Relaxed structures: In3GaTe2Se2

Sheets with different numbers of (100) layers were taken from layered In3GaTe2Se2, stacked as in the bulk. Indices refer to the conventional cell of the ordered crystal (Cm). Each sheet stands free in vacuum, and its atoms and in-plane lattice relaxed.

In3GaTe2Se2 (Cm), relaxed in PBE+D3(BJ) (GPAW):
{"group": "Cm", "cell": {"a": 17.028, "b": 4.109, "c": 7.088, "beta": 95.48}, "sites": [["Ga", "2a", 0.0022, 0, 0.0086], ["In", "2a", 0.0036, 0.5, 0.5124], ["In", "2a", 0.1579, 0, 0.0488], ["In", "2a", 0.1662, 0.5, 0.5407], ["Se", "2a", 0.2374, 0, 0.3918], ["Se", "2a", 0.4387, 0, 0.8413], ["Te", "2a", 0.2489, 0.5, 0.9037], ["Te", "2a", 0.4181, 0.5, 0.3104]]}

A sheet of In3GaTe2Se2 (Cm), 1 layer, relaxed in PBE+D3(BJ) (GPAW):
8
Lattice="7.0805 0 0 0 4.0897 0 0 0 18.6074" pbc="T T F"
Te 0.254 0 6.5
Se 3.894 2.045 6.671
In 2.708 0 7.881
In 6.167 2.045 8.061
In 2.653 0 10.644
Ga 6.208 2.045 10.696
Se 0.221 0 11.765
Te 3.937 2.045 12.126

A sheet of In3GaTe2Se2 (Cm), 2 layers, relaxed in PBE+D3(BJ) (GPAW):
16
Lattice="7.0818 0 0 0 4.097 0 0 0 27.0817" pbc="T T F"
Te 0.257 0 6.481
Se 3.903 2.049 6.66
In 2.711 0 7.86
In 6.179 2.049 8.045
In 2.655 0 10.621
Ga 6.219 2.049 10.68
Se 0.229 0 11.754
Te 3.937 2.049 12.092
Te 6.536 2.049 14.992
Se 3.06 0 15.177
In 1.891 2.049 16.395
In 5.354 0 16.535
Ga 5.387 0 19.173
In 1.832 2.049 19.153
Se 6.473 2.049 20.248
Te 3.124 0 20.62
